Relaxed structures: LaNiO3

The amount of Te in LaNiO3 was varied, by putting it in place of one Ni atom in cells of 70, 40 and 20 atoms. In each cell the atoms and the lattice relaxed.

LaNiO3 (R-3c), spin-polarized, relaxed in SOGGA (VASP) (doubtful):
{"group": "R-3c", "cell": {"a": 5.398, "c": 12.902}, "sites": [["La", "6a", 0, 0, 0.25], ["Ni", "6b", 0, 0, 0], ["O", "18e", 0, 0.4511, 0.25]]}

LaNiO3 (R-3c), spin-polarized, relaxed in HSE12 (our DFT code):
{"group": "R-3c", "cell": {"a": 5.457, "c": 13.064}, "sites": [["La", "6a", 0, 0, 0.25], ["Ni", "6b", 0, 0, 0], ["O", "18e", 0, 0.4466, 0.25]]}

Te substituting for Ni in LaNiO3 (R-3c), 7.14% Te, spin-polarized, relaxed in r2SCAN (our DFT code):
{"group": "R-3", "cell": {"a": 14.579, "c": 13.176}, "sites": [["La", "6c", 0, 0, 0.2613], ["La", "18f", 0.0461, 0.249, 0.9137], ["La", "18f", 0.0497, 0.2378, 0.4173], ["Ni", "3b", 0, 0, 0.5], ["Ni", "18f", 0.0478, 0.2376, 0.6674], ["Ni", "18f", 0.0487, 0.239, 0.1671], ["O", "18f", 0.0086, 0.8967, 0.9179], ["O", "18f", 0.0149, 0.6355, 0.5828], ["O", "18f", 0.0152, 0.5236, 0.7491], ["O", "18f", 0.0334, 0.6059, 0.0822], ["O", "18f", 0.0484, 0.127, 0.5832], ["O", "18f", 0.0626, 0.8731, 0.2501], ["O", "18f", 0.0793, 0.8431, 0.7502], ["Te", "3a", 0, 0, 0]]}

Te substituting for Ni in LaNiO3 (R-3c), 7.14% Te, spin-polarized, relaxed in PBEsol (our DFT code) (doubtful):
{"group": "R-3", "cell": {"a": 14.414, "c": 13.038}, "sites": [["La", "6c", 0, 0, 0.2615], ["La", "18f", 0.0459, 0.2497, 0.9141], ["La", "18f", 0.0495, 0.237, 0.417], ["Ni", "3b", 0, 0, 0.5], ["Ni", "18f", 0.0476, 0.2378, 0.6674], ["Ni", "18f", 0.049, 0.2395, 0.1672], ["O", "18f", 0.0067, 0.8927, 0.9162], ["O", "18f", 0.0141, 0.521, 0.7486], ["O", "18f", 0.0155, 0.6341, 0.5823], ["O", "18f", 0.0297, 0.606, 0.0837], ["O", "18f", 0.044, 0.1262, 0.5828], ["O", "18f", 0.064, 0.8715, 0.2498], ["O", "18f", 0.0753, 0.8435, 0.749], ["Te", "3a", 0, 0, 0]]}

Te substituting for Ni in LaNiO3 (R-3c), 7.14% Te, spin-polarized, relaxed in HSE06 (our DFT code):
{"group": "R-3", "cell": {"a": 14.598, "c": 13.162}, "sites": [["La", "6c", 0, 0, 0.2616], ["La", "18f", 0.0463, 0.2497, 0.9131], ["La", "18f", 0.0491, 0.238, 0.4178], ["Ni", "3b", 0, 0, 0.5], ["Ni", "18f", 0.0471, 0.2371, 0.6675], ["Ni", "18f", 0.0498, 0.2388, 0.1675], ["O", "18f", 0.0109, 0.8987, 0.9184], ["O", "18f", 0.0114, 0.5261, 0.7499], ["O", "18f", 0.0148, 0.6368, 0.5812], ["O", "18f", 0.0357, 0.6052, 0.0793], ["O", "18f", 0.049, 0.1245, 0.582], ["O", "18f", 0.0578, 0.8712, 0.2501], ["O", "18f", 0.0811, 0.844, 0.7472], ["Te", "3a", 0, 0, 0]]}

Te substituting for Ni in LaNiO3 (R-3c), 7.14% Te, spin-polarized, relaxed in HSE12 (our DFT code):
{"group": "R-3", "cell": {"a": 14.576, "c": 13.154}, "sites": [["La", "6c", 0, 0, 0.2613], ["La", "18f", 0.0466, 0.7967, 0.9132], ["La", "18f", 0.049, 0.8108, 0.4179], ["Ni", "3b", 0, 0, 0.5], ["Ni", "18f", 0.047, 0.8099, 0.6675], ["Ni", "18f", 0.05, 0.8113, 0.1677], ["O", "18f", 0.0103, 0.1117, 0.9186], ["O", "18f", 0.0106, 0.4847, 0.7498], ["O", "18f", 0.0152, 0.3787, 0.5809], ["O", "18f", 0.0357, 0.4303, 0.0787], ["O", "18f", 0.0483, 0.9246, 0.5816], ["O", "18f", 0.0571, 0.1868, 0.2501], ["O", "18f", 0.081, 0.2365, 0.7465], ["Te", "3a", 0, 0, 0]]}

Te substituting for Ni in LaNiO3 (R-3c), 12.5% Te, spin-polarized, relaxed in r2SCAN (our DFT code):
{"group": "R-3", "cell": {"a": 11.101, "c": 13.252}, "sites": [["La", "6c", 0, 0, 0.2565], ["La", "18f", 0.0175, 0.5018, 0.2497], ["Ni", "3b", 0, 0, 0.5], ["Ni", "9d", 0, 0.5, 0.5], ["Ni", "9e", 0, 0.5, 0], ["O", "18f", 0.0009, 0.7819, 0.2464], ["O", "18f", 0.0091, 0.7252, 0.7437], ["O", "18f", 0.0337, 0.8786, 0.9175], ["O", "18f", 0.0644, 0.1667, 0.418], ["Te", "3a", 0, 0, 0]]}

Te substituting for Ni in LaNiO3 (R-3c), 12.5% Te, spin-polarized, relaxed in PBEsol (our DFT code) (doubtful):
{"group": "R-3", "cell": {"a": 10.983, "c": 13.126}, "sites": [["La", "6c", 0, 0, 0.2567], ["La", "18f", 0.0199, 0.5025, 0.2498], ["Ni", "3b", 0, 0, 0.5], ["Ni", "9d", 0, 0.5, 0.5], ["Ni", "9e", 0, 0.5, 0], ["O", "18f", 0.0081, 0.7835, 0.2442], ["O", "18f", 0.009, 0.7282, 0.7385], ["O", "18f", 0.0356, 0.8764, 0.9158], ["O", "18f", 0.0713, 0.1669, 0.4179], ["Te", "3a", 0, 0, 0]]}

Te substituting for Ni in LaNiO3 (R-3c), 25% Te, spin-polarized, relaxed in r2SCAN (our DFT code):
{"group": "R-3", "cell": {"a": 5.648, "c": 27.128}, "sites": [["La", "6c", 0, 0, 0.1338], ["La", "6c", 0, 0, 0.3888], ["Ni", "3b", 0, 0, 0.5], ["Ni", "6c", 0, 0, 0.2503], ["O", "18f", 0.0001, 0.5787, 0.8767], ["O", "18f", 0.0205, 0.4391, 0.6262], ["Te", "3a", 0, 0, 0]]}

Te substituting for Ni in LaNiO3 (R-3c), 25% Te, spin-polarized, relaxed in PBEsol (our DFT code) (doubtful):
{"group": "R-3", "cell": {"a": 5.596, "c": 26.783}, "sites": [["La", "6c", 0, 0, 0.1341], ["La", "6c", 0, 0, 0.3891], ["Ni", "3b", 0, 0, 0.5], ["Ni", "6c", 0, 0, 0.2502], ["O", "18f", 0.0013, 0.5676, 0.8751], ["O", "18f", 0.0164, 0.4363, 0.6248], ["Te", "3a", 0, 0, 0]]}

Te substituting for Ni in LaNiO3 (R-3c), 25% Te, spin-polarized, relaxed in SOGGA (VASP) (doubtful):
{"group": "R-3", "cell": {"a": 5.579, "c": 26.697}, "sites": [["La", "6c", 0, 0, 0.134], ["La", "6c", 0, 0, 0.3891], ["Ni", "3b", 0, 0, 0.5], ["Ni", "6c", 0, 0, 0.2501], ["O", "18f", 0.0013, 0.5666, 0.875], ["O", "18f", 0.0157, 0.4367, 0.6247], ["Te", "3a", 0, 0, 0]]}

Te substituting for Ni in LaNiO3 (R-3c), 25% Te, spin-polarized, relaxed in HSE06 (our DFT code):
{"group": "R-3", "cell": {"a": 5.645, "c": 27.18}, "sites": [["La", "6c", 0, 0, 0.1342], ["La", "6c", 0, 0, 0.3896], ["Ni", "3b", 0, 0, 0.5], ["Ni", "6c", 0, 0, 0.2505], ["O", "18f", 0.0001, 0.4191, 0.8767], ["O", "18f", 0.0239, 0.5869, 0.6265], ["Te", "3a", 0, 0, 0]]}

Te substituting for Ni in LaNiO3 (R-3c), 25% Te, spin-polarized, relaxed in HSE12 (our DFT code):
{"group": "R-3", "cell": {"a": 5.634, "c": 27.147}, "sites": [["La", "6c", 0, 0, 0.1342], ["La", "6c", 0, 0, 0.3894], ["Ni", "3b", 0, 0, 0.5], ["Ni", "6c", 0, 0, 0.2506], ["O", "18f", 0, 0.4199, 0.1232], ["O", "18f", 0.024, 0.4382, 0.6266], ["Te", "3a", 0, 0, 0]]}
